Orthorhombic BaSrAl2 from first principles

The starting structure is a calculated one from the Alexandria database (agm003618404).

Method
Structure relaxed by r2SCAN in the program VASP. Also run on that structure: v2-sregTM (VASP). Relaxed separately: PBEsol (GPAW) and the machine-learned potential PET-MAD-S 1.6.

Computing times, on virtual CPUs of a shared AMD EPYC server
Method | k-points | One run
r2SCAN (VASP) | 8×5×8 | not given
r2SCAN (GPAW) | 8×5×8 | 13 min on 8 CPUs
PBEsol (GPAW) | 8×5×8 | 5.9 min on 6 CPUs
v2-sregTM (VASP) | 8×5×8 | not given
PET-MAD-S 1.6 | n/a | under 1 s on 1 CPU
One run is the wall time to compute the 8-atom cell from scratch, at fixed geometry with those k-points, plus any analysis of its bands, orbitals and charges, which differs between methods.

v2-sregTM is a simplified and regularised form of Tao and Mo's meta-GGA. The density of states is a broadened average over interpolated bands, and can be 20% or more from the value at the Fermi level itself. A review of the runs doubts the density of states, as the average over energy may be far from the value at the Fermi level itself, and can even change the other way.

Structure
The crystal is orthorhombic (Cmcm). Its primitive cell in extended XYZ format, in Å:
8
Lattice="4.5599 0 0 0 0 7.8448 2.28 -8.9415 0" pbc="T T T"
Al 2.28 -4.462 0.652
Al 4.56 -4.48 7.193
Al 4.56 -4.48 4.575
Al 2.28 -4.462 3.27
Sr 2.28 -2.239 5.884
Sr 4.56 -6.702 1.961
Ba 2.28 -6.958 5.884
Ba 4.56 -1.983 1.961

Properties
Method | Formation energy (eV/atom) | Volume per atom (Å³) | Bulk modulus (GPa) | Density of states at E_F (states/eV per atom)
r2SCAN | −0.249 | 39.98 | n/a | 0.50
PBEsol | −0.173 | 38.28 | n/a | 0.68
PET-MAD-S 1.6 | −0.251 | 40.03 | 24 | n/a
v2-sregTM | n/a | n/a | n/a | 0.63

It has no band gap in r2SCAN.

Stability
At 0 K, PET-MAD-S 1.6 finds no imaginary vibration in a supercell of 32 atoms.